Relaxed structures: Si3N4

The amount of C in Si3N4 was varied, by putting it in place of one N atom in cells of 56 and 14 atoms. In each cell the atoms and the lattice relaxed.

C substituting for N in Si3N4 (Fd-3m), 3.12% C, spin-polarized, relaxed in PBEsol (VASP):
{"group": "R3m", "cell": {"a": 10.961, "c": 13.483}, "sites": [["C", "3a", 0, 0, 0.1302], ["N", "3a", 0, 0, 0.6176], ["N", "9b", 0.0003, 0.5002, 0.1322], ["N", "9b", 0.0005, 0.5003, 0.6176], ["N", "9b", 0.0788, 0.1576, 0.2914], ["N", "9b", 0.0884, 0.1769, 0.7938], ["N", "9b", 0.1569, 0.0784, 0.4615], ["N", "9b", 0.1779, 0.0889, 0.9537], ["N", "18c", 0.01, 0.255, 0.6225], ["N", "18c", 0.0876, 0.411, 0.794], ["Si", "3a", 0, 0, 0.3761], ["Si", "3a", 0, 0, 0.7496], ["Si", "3a", 0, 0, 0.9961], ["Si", "9b", 0.0001, 0.5001, 0.7501], ["Si", "9b", 0.0833, 0.1667, 0.5418], ["Si", "9b", 0.1669, 0.0834, 0.2105], ["Si", "9b", 0.1669, 0.3339, 0.3337], ["Si", "9b", 0.167, 0.334, 0.708], ["Si", "18c", 0.0836, 0.4166, 0.5414]]}
